Relaxed structures: InVO4

In InVO4, every V atom was replaced by P, As or Nb. Each began in the structure of InVO4, and the atoms and the lattice relaxed within its symmetry.

InVO4 (Cmcm), relaxed in AM05 (VASP):
{"group": "Cmcm", "cell": {"a": 5.746, "b": 8.61, "c": 6.672}, "sites": [["In", "4a", 0, 0, 0], ["O", "8f", 0, 0.2457, 0.5473], ["O", "8g", 0.2429, 0.0275, 0.25], ["V", "4c", 0, 0.3578, 0.75]]}

InPO4 (Cmcm), relaxed in r2SCAN (our DFT code):
{"group": "Cmcm", "cell": {"a": 5.334, "b": 8.029, "c": 6.813}, "sites": [["In", "4a", 0, 0, 0], ["O", "8f", 0, 0.2537, 0.5609], ["O", "8g", 0.239, 0.4666, 0.75], ["P", "4c", 0, 0.3528, 0.75]]}

InPO4 (Cmcm), relaxed in HSE06 (our DFT code):
{"group": "Cmcm", "cell": {"a": 5.324, "b": 8.079, "c": 6.841}, "sites": [["In", "4a", 0, 0, 0], ["O", "8f", 0, 0.2505, 0.563], ["O", "8g", 0.2389, 0.4627, 0.75], ["P", "4c", 0, 0.35, 0.75]]}

InAsO4 (Cmcm), relaxed in AM05 (VASP):
{"group": "Cmcm", "cell": {"a": 5.607, "b": 8.299, "c": 6.905}, "sites": [["As", "4c", 0, 0.3517, 0.75], ["In", "4a", 0, 0, 0], ["O", "8f", 0, 0.2499, 0.5387], ["O", "8g", 0.2485, 0.0252, 0.25]]}

InAsO4 (Cmcm), relaxed in r2SCAN+rVV10 (our DFT code):
{"group": "Cmcm", "cell": {"a": 5.585, "b": 8.082, "c": 6.834}, "sites": [["As", "4c", 0, 0.3584, 0.75], ["In", "4a", 0, 0, 0], ["O", "8f", 0, 0.2566, 0.5382], ["O", "8g", 0.2487, 0.0193, 0.25]]}

InAsO4 (Cmcm), relaxed in HSE06 (our DFT code):
{"group": "Cmcm", "cell": {"a": 5.574, "b": 8.289, "c": 6.883}, "sites": [["As", "4c", 0, 0.3514, 0.75], ["In", "4a", 0, 0, 0], ["O", "8f", 0, 0.2479, 0.5438], ["O", "8g", 0.2498, 0.4715, 0.75]]}

InNbO4 (Cmcm), relaxed in PBEsol (our DFT code):
{"group": "Cmcm", "cell": {"a": 5.993, "b": 8.887, "c": 6.652}, "sites": [["In", "4a", 0, 0, 0], ["Nb", "4c", 0, 0.3559, 0.75], ["O", "8f", 0, 0.2368, 0.5315], ["O", "8g", 0.2377, 0.0225, 0.25]]}

InNbO4 (Cmcm), relaxed in HSE06 (our DFT code):
{"group": "Cmcm", "cell": {"a": 5.976, "b": 8.948, "c": 6.682}, "sites": [["In", "4a", 0, 0, 0], ["Nb", "4c", 0, 0.3533, 0.75], ["O", "8f", 0, 0.2342, 0.5354], ["O", "8g", 0.2381, 0.0261, 0.25]]}

InAsO4 (Cmcm), held on the lattice of InVO4, relaxed in r2SCAN (our DFT code):
{"group": "Cmcm", "cell": {"a": 5.745, "b": 8.523, "c": 6.645}, "sites": [["As", "4c", 0, 0.349, 0.75], ["In", "4a", 0, 0, 0], ["O", "8f", 0, 0.2442, 0.5383], ["O", "8g", 0.244, 0.4685, 0.75]]}

InAsO4 (Cmcm), held on the lattice of InVO4, relaxed in PBEsol (our DFT code):
{"group": "Cmcm", "cell": {"a": 5.736, "b": 8.548, "c": 6.642}, "sites": [["As", "4c", 0, 0.3478, 0.75], ["In", "4a", 0, 0, 0], ["O", "8f", 0, 0.2441, 0.5357], ["O", "8g", 0.2445, 0.4694, 0.75]]}

InAsO4 (Cmcm), held on the lattice of InVO4, relaxed in HSE06 (our DFT code):
{"group": "Cmcm", "cell": {"a": 5.72, "b": 8.582, "c": 6.661}, "sites": [["As", "4c", 0, 0.3466, 0.75], ["In", "4a", 0, 0, 0], ["O", "8f", 0, 0.2409, 0.5411], ["O", "8g", 0.2437, 0.4649, 0.75]]}
